Relaxed structures: TiTa7

In TiTa7, every Ti atom was replaced by Zr, Nb or Hf. Each began in the structure of TiTa7, and the atoms and the lattice relaxed within its symmetry.

TiTa7 (P4/mmm), relaxed in GAM (VASP):
{"group": "P4/mmm", "cell": {"a": 4.689, "c": 6.628}, "sites": [["Ta", "1b", 0, 0, 0.5], ["Ta", "1c", 0.5, 0.5, 0], ["Ta", "1d", 0.5, 0.5, 0.5], ["Ta", "4i", 0, 0.5, 0.2504], ["Ti", "1a", 0, 0, 0]]}

ZrTa7 (P4/mmm), relaxed in PBEsol (VASP):
{"group": "P4/mmm", "cell": {"a": 4.672, "c": 6.645}, "sites": [["Ta", "1b", 0, 0, 0.5], ["Ta", "1c", 0.5, 0.5, 0], ["Ta", "1d", 0.5, 0.5, 0.5], ["Ta", "4i", 0, 0.5, 0.2586], ["Zr", "1a", 0, 0, 0]]}

ZrTa7 (P4/mmm), relaxed in GAM (VASP):
{"group": "P4/mmm", "cell": {"a": 4.734, "c": 6.739}, "sites": [["Ta", "1b", 0, 0, 0.5], ["Ta", "1c", 0.5, 0.5, 0], ["Ta", "1d", 0.5, 0.5, 0.5], ["Ta", "4i", 0, 0.5, 0.2591], ["Zr", "1a", 0, 0, 0]]}

NbTa7 (P4/mmm), relaxed in PBEsol (VASP):
{"group": "P4/mmm", "cell": {"a": 4.645, "c": 6.545}, "sites": [["Nb", "1a", 0, 0, 0], ["Ta", "1b", 0, 0, 0.5], ["Ta", "1c", 0.5, 0.5, 0], ["Ta", "1d", 0.5, 0.5, 0.5], ["Ta", "4i", 0, 0.5, 0.2494]]}

NbTa7 (P4/mmm), relaxed in GAM (VASP):
{"group": "P4/mmm", "cell": {"a": 4.706, "c": 6.626}, "sites": [["Nb", "1a", 0, 0, 0], ["Ta", "1b", 0, 0, 0.5], ["Ta", "1c", 0.5, 0.5, 0], ["Ta", "1d", 0.5, 0.5, 0.5], ["Ta", "4i", 0, 0.5, 0.2492]]}

HfTa7 (P4/mmm), relaxed in PBEsol (VASP):
{"group": "P4/mmm", "cell": {"a": 4.668, "c": 6.63}, "sites": [["Hf", "1a", 0, 0, 0], ["Ta", "1b", 0, 0, 0.5], ["Ta", "1c", 0.5, 0.5, 0], ["Ta", "1d", 0.5, 0.5, 0.5], ["Ta", "4i", 0, 0.5, 0.2584]]}

HfTa7 (P4/mmm), relaxed in GAM (VASP):
{"group": "P4/mmm", "cell": {"a": 4.728, "c": 6.735}, "sites": [["Hf", "1a", 0, 0, 0], ["Ta", "1b", 0, 0, 0.5], ["Ta", "1c", 0.5, 0.5, 0], ["Ta", "1d", 0.5, 0.5, 0.5], ["Ta", "4i", 0, 0.5, 0.259]]}
